EuLi3Zn2 (P4mm)

EuLi3Zn2 was modelled from SrCa3Zn2 (P4mm) by replacing Sr by Eu, then replacing Ca by Li.

Structure relaxed by rVV10 in a DFT program. Relaxed separately: the hybrid HSE06+D3(BJ).

Computing times, on virtual CPUs of a shared AMD EPYC server
Method | k-points | One run
rVV10 | 11×11×3 | 46 s on 1 CPU
r2SCAN+D3(BJ) | 11×11×3 | 63 s on 1 CPU
HSE06+D3(BJ) | 9×9×3 | 93 s on 6 CPUs
One run is the wall time to compute the 6-atom cell from scratch, at fixed geometry with those k-points, plus any analysis of its bands, orbitals and charges, which differs between methods.

The cell's proportions changed by 26% as it relaxed. A machine-learned potential finds that this structure, once disturbed, distorts and gains at least 15 meV per atom. rVV10: Without U the 4f levels lie too near the Fermi level. HSE06+D3(BJ): An open 4f shell can settle in one of several states, which need not be the lowest. HSE06+D3(BJ): In tests on layered crystals, this functional made a layer's own lattice about 1% too small, and put the layers about 3% too close. HSE06+D3(BJ) tends to make a metal's bands too wide and its moments too large, so a GGA is often nearer to measurement. Bulk EuLi3Zn2 was computed with parallel spins. At its relaxed geometry under rVV10, the lower of two antiparallel starts ends within 15 meV per magnetic atom, so the true order is left open. The geometry comes from the rVV10 functional, which tends to make lattice constants too large, by up to about 3%.

The crystal is tetragonal (P4mm). Its primitive cell in extended XYZ format, in Å:
6
Lattice="3.483 0 0 0 3.483 0 0 0 9.853" pbc="T T T"
Li 0 0 3.144
Li 1.741 1.741 4.675
Li 1.741 1.741 7.323
Zn 0 0 6.128
Zn 1.741 1.741 1.814
Eu 0 0 9.663

At 0 K, rVV10 finds no imaginary vibration at the zone centre.

Property | rVV10 | HSE06+D3(BJ)
Formation energy (eV/atom) | −0.123 | −0.065
Spin moment per atom (μB) | 1.18 | 1.20
Volume per atom (Å³) | 19.92 | 18.66
Bulk modulus (GPa) | 24 | n/a

It has no band gap in rVV10. It has none in HSE06+D3(BJ) either.